Relaxed structures: Zn2NCl

In a sheet of Zn2NCl, every Cl atom was replaced by F, Br or I. Each began in the structure of Zn2NCl, and the atoms and the in-plane lattice relaxed within its symmetry.

A sheet of Zn2NCl, relaxed in PBE (VASP):
4
Lattice="3.4734 0 0 -1.7367 3.008 0 0 0 16.559" pbc="T T F"
Cl 0 0 6.509
Zn 1.737 1.003 7.911
N 1.737 1.003 9.817
Zn 0 0 10.047

A sheet of Zn2NF, relaxed in PBE (VASP):
4
Lattice="3.3708 0 0 -1.6854 2.9192 0 0 0 16.3059" pbc="T T F"
F 0 0 6.721
Zn 1.685 0.973 7.625
N 1.685 0.973 9.547
Zn 0 0 9.819

A sheet of Zn2NBr, relaxed in PBE (VASP):
4
Lattice="3.5346 0 0 -1.7673 3.061 0 0 0 16.5946" pbc="T T F"
Br 0 0 6.424
Zn 1.767 1.02 7.981
N 1.767 1.02 9.887
Zn 0 0 10.094

A sheet of Zn2NI, relaxed in PBE (VASP):
4
Lattice="3.6569 0 0 -1.8285 3.167 0 0 0 16.7046" pbc="T T F"
I 0 0 6.365
Zn 1.828 1.056 8.098
N 1.828 1.056 10.003
Zn 0 0 10.176

A sheet of Zn2NBr, held on the lattice of Zn2NCl, relaxed in PBE (VASP):
4
Lattice="3.4735 0 0 -1.7367 3.0081 0 0 0 16.559" pbc="T T F"
Br 0 0 6.375
Zn 1.737 1.003 7.959
N 1.737 1.003 9.863
Zn 0 0 10.088
